Crystal record: Al3B5N8 (P-6m2)

The starting structure is that of BN (P6_3/mmc), with 3/8 of the B replaced by Al in one ordered arrangement.

Method
r2SCAN+D3(BJ): meta-GGA DFT (VASP), gave the structure
HSE06: hybrid DFT (VASP), at the r2SCAN+D3(BJ) geometry
rev-vdW-DF2: plane-wave DFT (VASP), relaxed for itself

Computing times, on virtual CPUs of a shared Intel Xeon server
Method | k-points | One run
r2SCAN+D3(BJ) (VASP) | 10×10×1 | not given
r2SCAN+D3(BJ) (GPAW) | 10×10×1 | 3.3 min on 8 CPUs
rev-vdW-DF2 (VASP) | 10×10×1 | not given
HSE06 (VASP) | 6×6×1 | not given
One run is the wall time to compute the 16-atom cell from scratch, at fixed geometry with those k-points, plus any analysis of its bands, orbitals and charges, which differs between methods.

A machine-learned potential finds that this structure, once disturbed, distorts and gains at least 546 meV per atom. A review of the runs doubts the band gap from rev-vdW-DF2 (VASP), as this method may have relaxed the cell to another structure than the given one.

Structure
Hexagonal, P-6m2 (No. 187), with a = 2.776 Å, c = 27.531 Å
B 2g (0, 0, 0.1224), 1a (0, 0, 0), 2g (0, 0, 0.2443)
N 1e (2/3, 1/3, 0), 2h (1/3, 2/3, 0.1224), 2i (2/3, 1/3, 0.2443), 2h (1/3, 2/3, 0.3655), 1f (2/3, 1/3, 1/2)
Al 2g (0, 0, 0.3712), 1b (0, 0, 1/2)

Properties
Property | Method and value
Band gap (eV) | r2SCAN+D3(BJ) gives 2.94, HSE06 gives 3.65, rev-vdW-DF2 gives 0.00
Formation energy (eV/atom) | r2SCAN+D3(BJ) gives −0.623, rev-vdW-DF2 gives −0.560
Volume per atom (Å³) | r2SCAN+D3(BJ) gives 11.48, rev-vdW-DF2 gives 11.31
Harmonic-mean electron mass (m_e) | r2SCAN+D3(BJ) gives 0.995

In r2SCAN+D3(BJ) the gap is indirect; the valence edge is mainly N p; the conduction edge is mainly N s and N p. In GPAW, r2SCAN+D3(BJ) gives a band gap of 1.67 eV and a formation energy of −0.547 eV/atom. mBJ in the program VASP has no result, as it failed a test of convergence. The machine-learned potential MACE-MPA-0+D3(BJ) has no result, as it relaxes the crystal to another structure.